Relaxed structures: Mo3WS8

In Mo3WS8, one Mo atom in 6 (site 2 of 2) was replaced by Cr, Sb or Bi. All runs used one cell of 24 atoms, in which the atoms and the lattice relaxed.

Mo3WS8 (Imm2), relaxed in rVV10:
{"group": "Imm2", "cell": {"a": 3.215, "b": 24.87, "c": 5.569}, "sites": [["Mo", "2b", 0, 0.5, 0.3321], ["Mo", "4d", 0, 0.25, 0.6667], ["S", "4d", 0, 0.0636, 0.6661], ["S", "4d", 0, 0.1866, 0.3334], ["S", "4d", 0, 0.3134, 0.3333], ["S", "4d", 0, 0.4365, 0.667], ["W", "2a", 0, 0, 0.3345]]}

Cr substituting for Mo (site 2 of 2) in Mo3WS8 (Imm2), 1 in 6, relaxed in rVV10:
24
Lattice="-3.2014 -5.545 -0.0001 6.403 -0.0001 0.0002 -1.6004 2.7726 12.4047" pbc="T T T"
S -0.002 -3.696 1.52
S 3.205 -3.7 1.515
S 1.598 -0.922 1.517
S 4.806 -0.925 1.514
W -1.606 -4.618 3.104
Mo 1.606 -4.624 3.101
Mo 3.207 -1.852 3.099
W -0.005 -1.845 3.101
S -3.201 -3.696 4.687
S 0 -3.695 4.687
S -1.599 -0.926 4.684
S 1.6 -0.925 4.685
S 1.601 0.925 7.717
S -0.05 -1.819 7.77
S 3.252 -1.819 7.77
S 4.803 0.866 7.77
Cr -1.601 -0.924 9.304
Mo 1.601 -0.918 9.303
Mo 0.005 1.846 9.304
Mo 3.196 1.846 9.303
S -3.151 -1.819 10.837
S -0.05 -1.819 10.837
S -1.601 0.866 10.837
S 1.601 0.924 10.89

Sb substituting for Mo (site 2 of 2) in Mo3WS8 (Imm2), 1 in 6, spin-polarized, relaxed in rVV10:
24
Lattice="-3.3012 -5.7182 0 6.6043 -0.001 0.0006 -1.6505 2.859 12.2712" pbc="T T T"
S -0.004 -3.81 1.517
S 3.308 -3.816 1.515
S 1.647 -0.951 1.518
S 4.959 -0.957 1.515
W -1.657 -4.761 3.066
Mo 1.659 -4.77 3.068
W -0.007 -1.902 3.068
Mo 3.31 -1.911 3.069
S -3.296 -3.815 4.62
S -0.004 -3.81 4.617
S -1.645 -0.956 4.622
S 1.647 -0.95 4.617
S 0.102 -1.966 7.61
S 3.204 -1.963 7.613
S 4.952 1.067 7.612
S 1.65 0.953 7.678
Sb -1.646 -0.954 9.204
Mo 1.651 -0.985 9.204
Mo -0.028 1.922 9.204
Mo 3.328 1.921 9.204
S 1.65 0.953 10.731
S -3.401 -1.962 10.796
S 0.103 -1.966 10.799
S -1.652 1.068 10.796

Bi substituting for Mo (site 2 of 2) in Mo3WS8 (Imm2), 1 in 6, spin-polarized, relaxed in rVV10:
24
Lattice="-3.3237 -5.7575 -0.0002 6.6489 -0.0008 0.0013 -1.6603 2.8782 12.2524" pbc="T T T"
S -0.003 -3.835 1.516
S 3.331 -3.84 1.518
S 1.659 -0.959 1.521
S 4.992 -0.965 1.521
W -1.669 -4.794 3.059
Mo 1.671 -4.803 3.064
W -0.007 -1.915 3.063
Mo 3.332 -1.925 3.067
S -3.316 -3.844 4.608
S -0.007 -3.837 4.603
S -1.655 -0.963 4.613
S 1.656 -0.954 4.605
S 0.161 -2.012 7.563
S 3.169 -2.011 7.565
S 4.988 1.142 7.563
S 1.663 0.959 7.681
Bi -1.658 -0.96 9.189
Mo 1.664 -1.012 9.191
Mo -0.044 1.945 9.19
Mo 3.37 1.944 9.191
S 1.663 0.959 10.701
S -3.48 -2.009 10.816
S 0.16 -2.012 10.818
S -1.662 1.142 10.817
